Hf2Ni21B6 (Fm-3m)

The starting structure is Materials Project mp-1194313.

Method
VASP relaxed the atoms and the lattice in PBE, with PBE PAW potentials (B, Ni_pv, Hf_pv), a 520 eV cutoff, Gaussian smearing of 0.1 eV and 4×4×4 k-points along the computed cell's own vectors. The spins are collinear and spin–orbit coupling is left out, so no moment has an orbital part. An atom's moment is the part within a sphere round it, so the atoms' moments needn't add up to the cell's.

Computing times, on virtual CPUs of a shared server
Method | k-points | Work | Runs | Total CPU time
PBE (VASP) | 4×4×4 | 1 cell of 29 atoms, relaxed | 2 | 82 min
A total includes any relaxation, mostly from another method's geometry, and further runs for band edges, spin states, other properties or references, whose cells and meshes can differ.

The PBE formation energy is against the pure elements, each relaxed by the same method, and has no fitted corrections. In a test on known compounds, such values lay typically 0.05 eV per atom from measured enthalpies, and over 0.18 in one case of ten. It doesn't show whether the crystal is stable against other compounds.

Structure
The crystal is cubic, Fm-3m (No. 225), with a = 10.559 Å. These and the sites are of the conventional cell, and the computed one has 29 atoms.

Element | Site | Position | Spin moment in PBE (μB)
B | 24e | 0, 0, 0.2688 | 0.00
Ni | 4a | 0, 0, 0 | 0.00
Ni | 32f | 0.1142, 0.1142, 0.3858 | 0.00
Ni | 48h | 0, 0.1697, 0.1697 | 0.00
Hf | 8c | 1/4, 1/4, 1/4 | 0.00

Results
Net spin moment of the 29-atom cell: PBE gives 0.01 μB
Formation energy: PBE gives −0.391 eV/atom
Volume: PBE gives 10.15 Å³ per atom

In PBE the state given has no atom with a moment of 0.1 μB or more, and no gap or one of under 0.1 eV. Its spins started with sizes of 1.5 μB on Ni. The crystal was relaxed from a start with parallel spins. No antiparallel start was tried, and one might keep its moments. The relaxation kept the symmetry of the atoms and their starting spins. Any distortions of under 0.02 Å were then averaged out.